Relaxed structures: HfMoSe3Te

Biaxial strain was applied to HfMoSe3Te in the (0001) plane. Positive strain is tensile. Indices refer to the conventional cell of the ordered crystal (P3m1). The atoms and the rest of the lattice relaxed, so that the only stress is the imposed one.

HfMoSe3Te (P3m1), +1% biaxial strain in the (0001) plane, relaxed in rev-vdW-DF2 (VASP):
{"group": "P3m1", "cell": {"a": 3.515, "c": 13.347}, "sites": [["Hf", "1c", "2/3", "1/3", 0.2339], ["Mo", "1a", 0, 0, 0.7557], ["Se", "1a", 0, 0, 0.1097], ["Se", "1c", "2/3", "1/3", 0.6351], ["Se", "1c", "2/3", "1/3", 0.8763], ["Te", "1a", 0, 0, 0.3893]]}

HfMoSe3Te (P3m1), +2% biaxial strain in the (0001) plane, relaxed in rev-vdW-DF2 (VASP):
{"group": "P3m1", "cell": {"a": 3.55, "c": 13.279}, "sites": [["Hf", "1c", "2/3", "1/3", 0.2342], ["Mo", "1a", 0, 0, 0.7556], ["Se", "1a", 0, 0, 0.1103], ["Se", "1c", "2/3", "1/3", 0.6351], ["Se", "1c", "2/3", "1/3", 0.876], ["Te", "1a", 0, 0, 0.3888]]}

HfMoSe3Te (P3m1), +3% biaxial strain in the (0001) plane, relaxed in rev-vdW-DF2 (VASP):
{"group": "P3m1", "cell": {"a": 3.585, "c": 13.198}, "sites": [["Hf", "1c", "2/3", "1/3", 0.2346], ["Mo", "1a", 0, 0, 0.7555], ["Se", "1a", 0, 0, 0.1109], ["Se", "1c", "2/3", "1/3", 0.6349], ["Se", "1c", "2/3", "1/3", 0.8759], ["Te", "1a", 0, 0, 0.3883]]}

HfMoSe3Te (P3m1), +3% biaxial strain in the (0001) plane, other dimensions held, relaxed in rev-vdW-DF2 (VASP):
{"group": "P3m1", "cell": {"a": 3.585, "c": 13.413}, "sites": [["Hf", "1c", "2/3", "1/3", 0.2345], ["Mo", "1a", 0, 0, 0.7556], ["Se", "1a", 0, 0, 0.1127], ["Se", "1c", "2/3", "1/3", 0.6368], ["Se", "1c", "2/3", "1/3", 0.8742], ["Te", "1a", 0, 0, 0.3862]]}
